Relaxed structures: CoCl2

A uniaxial stress strained CoCl2 along [11-20]. Positive strain is tensile. The atoms and the rest of the lattice relaxed, so that the only stress is the imposed one.

CoCl2 (R-3m), -0.8% uniaxial strain along [11-20], spin-polarized, relaxed in rVV10:
{"group": "C2/m", "cell": {"a": 6.189, "b": 3.533, "c": 6.061, "beta": 110.07}, "sites": [["Cl", "4i", 0.2464, 0.5, 0.2362], ["Co", "2a", 0, 0, 0]]}

CoCl2 (R-3m), +0.8% uniaxial strain along [11-20], spin-polarized, relaxed in rVV10:
{"group": "C2/m", "cell": {"a": 6.149, "b": 3.59, "c": 6.025, "beta": 109.67}, "sites": [["Cl", "4i", 0.2441, 0.5, 0.2356], ["Co", "2a", 0, 0, 0]]}

CoCl2 (R-3m), +1.6% uniaxial strain along [11-20], spin-polarized, relaxed in rVV10:
{"group": "C2/m", "cell": {"a": 6.129, "b": 3.618, "c": 6.006, "beta": 109.45}, "sites": [["Cl", "4i", 0.2428, 0.5, 0.2354], ["Co", "2a", 0, 0, 0]]}

CoCl2 (R-3m), +1.6% uniaxial strain along [11-20], other dimensions held, spin-polarized, relaxed in rVV10:
{"group": "C2/m", "cell": {"a": 6.169, "b": 3.618, "c": 6.044, "beta": 109.89}, "sites": [["Cl", "4i", 0.2442, 0.5, 0.234], ["Co", "2a", 0, 0, 0]]}
